Relaxed structures: Cu2HgGeS2Te2

Films of Cu2HgGeS2Te2 with (110) faces were cut to different thicknesses. Each has the bulk's composition, and bare surfaces. Indices refer to the conventional cell of the ordered crystal (Fmm2). The in-plane lattice was held at the bulk's, and all atoms relaxed.

Cu2HgGeS2Te2 (Fmm2), relaxed in PBEsol:
{"group": "Fmm2", "cell": {"a": 8.19, "b": 8.22, "c": 11.187}, "sites": [["Cu", "8b", 0.25, 0.25, 0.0022], ["Ge", "4a", 0, 0, 0.7144], ["Hg", "4a", 0, 0, 0.2165], ["S", "8d", 0.2261, 0, 0.5907], ["Te", "8c", 0, 0.2357, 0.8675]]}

The (110) surface of Cu2HgGeS2Te2 (Fmm2), 5.8 Å film, relaxed in PBEsol:
16
Lattice="5.8018 0 0 0 11.1871 0 0 0 18.6361" pbc="T T F"
S 1.195 8.537 6.186
Cu 5.614 9.666 7.318
Te 4.403 6.594 7.373
Ge 2.665 8.547 7.794
S 3.752 10.523 7.806
Te 1.117 2.461 8.432
Hg 2.692 4.752 8.51
Cu 2.93 0.921 9.149
Cu 5.742 6.515 9.487
Hg 0.177 10.346 10.126
Te 1.753 8.054 10.204
Ge 0.205 2.954 10.842
S 4.92 4.93 10.83
Te 4.269 1 11.263
Cu 3.057 4.073 11.318
S 1.675 2.943 12.45

The (110) surface of Cu2HgGeS2Te2 (Fmm2), 8.7 Å film, relaxed in PBEsol:
24
Lattice="5.8018 0 0 0 11.1871 0 0 0 21.5369" pbc="T T F"
Te 4.932 7.555 6.651
S 0.907 9.371 6.85
Hg 1.57 4.378 7.156
Ge 2.857 8.621 8.07
Cu 5.48 5.872 8.42
Cu 0.176 10.704 8.444
Te 1.447 1.562 9.121
S 4.006 10.251 9.259
S 4.417 4.184 9.391
Te 1.604 6.917 9.629
Cu 2.88 0.296 10.768
Ge 5.781 2.96 10.768
Cu 2.88 4.955 10.768
Hg 5.781 8.966 10.768
Te 4.157 6.917 11.908
S 1.343 4.184 12.146
S 1.754 10.251 12.278
Te 4.313 1.562 12.416
Cu 0.281 5.872 13.117
Cu 5.584 10.704 13.093
Ge 2.904 8.621 13.467
Hg 4.19 4.378 14.381
S 4.854 9.371 14.687
Te 0.828 7.555 14.886

The (110) surface of Cu2HgGeS2Te2 (Fmm2), 8.7 Å film, relaxed in r2SCAN:
24
Lattice="5.8751 0 0 0 11.2027 0 0 0 21.5369" pbc="T T F"
Te 4.989 7.664 6.559
Hg 1.195 4.291 6.68
S 0.9 9.473 6.833
Ge 2.9 8.67 8.017
Cu 5.555 5.9 8.296
Cu 0.122 10.778 8.453
Te 1.448 1.592 9.136
S 4.063 10.18 9.311
S 4.509 4.235 9.397
Te 1.697 6.846 9.447
Cu 2.916 0.309 10.768
Ge 5.854 3.006 10.768
Cu 2.916 4.943 10.768
Hg 5.854 8.707 10.768
S 1.324 4.235 12.14
Te 4.136 6.846 12.09
S 1.769 10.18 12.226
Te 4.385 1.592 12.401
Cu 5.711 10.778 13.083
Cu 0.278 5.9 13.241
Ge 2.933 8.67 13.52
S 4.933 9.473 14.704
Hg 4.638 4.291 14.857
Te 0.844 7.664 14.978

The (110) surface of Cu2HgGeS2Te2 (Fmm2), 11.6 Å film, relaxed in PBEsol:
32
Lattice="5.8018 0 0 0 11.1871 0 0 0 24.4378" pbc="T T F"
Te 3.972 6.509 6.54
S 1.721 9.904 6.566
Hg 2.338 4.556 7.792
Ge 2.849 8.55 7.85
Cu 0.145 10.163 7.96
Cu 5.545 5.993 8.396
Te 1.399 2 8.553
S 4.212 9.952 9.18
Cu 3.256 0.723 9.633
S 4.546 4.445 9.612
Te 1.581 7.079 9.604
Ge 0.224 3.122 10.641
Cu 3.019 5.375 10.93
Hg 5.546 8.68 11.076
Te 4.496 1.311 11.757
S 1.339 4.451 12.075
S 1.51 10.045 12.363
Te 4.154 6.904 12.681
Hg 3.105 3.087 13.362
Cu 5.632 10.969 13.508
Ge 2.625 8.716 13.797
Te 1.268 1.485 14.834
Cu 5.394 6.316 14.805
S 4.105 10.039 14.825
S 4.439 4.359 15.258
Te 1.45 7.593 15.885
Cu 3.105 0.4 16.042
Cu 2.704 4.57 16.478
Ge 0 2.957 16.587
Hg 0.511 10.15 16.645
Te 4.679 0.916 17.898
S 1.128 4.311 17.872

The (110) surface of Cu2HgGeS2Te2 (Fmm2), 11.6 Å film, relaxed in r2SCAN:
32
Lattice="5.8751 0 0 0 11.2027 0 0 0 24.4378" pbc="T T F"
Te 4.029 6.55 6.452
S 1.693 9.845 6.466
Hg 2.466 4.529 7.645
Ge 2.849 8.564 7.78
Cu 0.068 10.058 7.824
Cu 5.567 6.058 8.358
Te 1.429 2.076 8.529
S 4.228 9.932 9.092
Te 1.599 7.078 9.53
Cu 3.298 0.726 9.563
S 4.605 4.519 9.649
Ge 0.231 3.198 10.618
Cu 3.036 5.426 10.974
Hg 5.615 8.605 11.064
Te 4.594 1.343 11.684
S 1.358 4.437 12.095
S 1.527 10.038 12.343
Te 4.166 6.944 12.754
Hg 3.145 3.004 13.374
Cu 5.724 11.027 13.464
Ge 2.654 8.8 13.82
S 4.155 10.121 14.789
Te 1.286 1.477 14.908
Cu 5.462 6.327 14.874
S 4.532 4.331 15.346
Te 1.456 7.678 15.908
Cu 3.193 0.456 16.08
Cu 2.816 4.457 16.614
Ge 0.036 2.962 16.657
Hg 0.419 10.131 16.793
Te 4.731 0.949 17.986
S 1.192 4.244 17.972

The (110) surface of Cu2HgGeS2Te2 (Fmm2), 14.5 Å film, relaxed in PBEsol:
40
Lattice="5.8018 0 0 0 11.1871 0 0 0 27.3387" pbc="T T F"
Te 3.875 6.423 6.571
S 1.576 9.873 6.704
Hg 2.285 4.378 7.928
Ge 2.845 8.55 7.873
Cu 0.232 10.545 8.268
Cu 5.462 5.932 8.397
Te 1.299 1.772 8.941
S 4.105 10.085 9.184
Te 1.503 7.073 9.55
S 4.463 4.498 9.756
Cu 2.695 0.197 10.465
Ge 0.08 3.127 10.822
Hg 5.723 8.956 10.844
Cu 2.884 5.499 10.993
Te 4.425 1.334 11.997
S 1.341 4.443 12.244
S 1.601 10.315 12.297
Te 4.273 7.157 12.373
Hg 2.87 2.893 13.669
Cu 5.771 5.542 13.669
Ge 2.87 8.904 13.669
Cu 5.771 11.167 13.669
Te 1.467 7.157 14.966
S 4.138 10.315 15.042
S 4.399 4.443 15.095
Te 1.314 1.334 15.341
Cu 2.855 5.499 16.346
Ge 5.659 3.127 16.516
Hg 0.016 8.956 16.494
Cu 3.045 0.197 16.874
S 1.276 4.498 17.582
Te 4.237 7.073 17.789
S 1.634 10.085 18.155
Te 4.44 1.772 18.398
Cu 0.277 5.932 18.942
Cu 5.507 10.545 19.071
Hg 3.455 4.378 19.411
Ge 2.895 8.55 19.466
S 4.164 9.873 20.635
Te 1.864 6.423 20.768
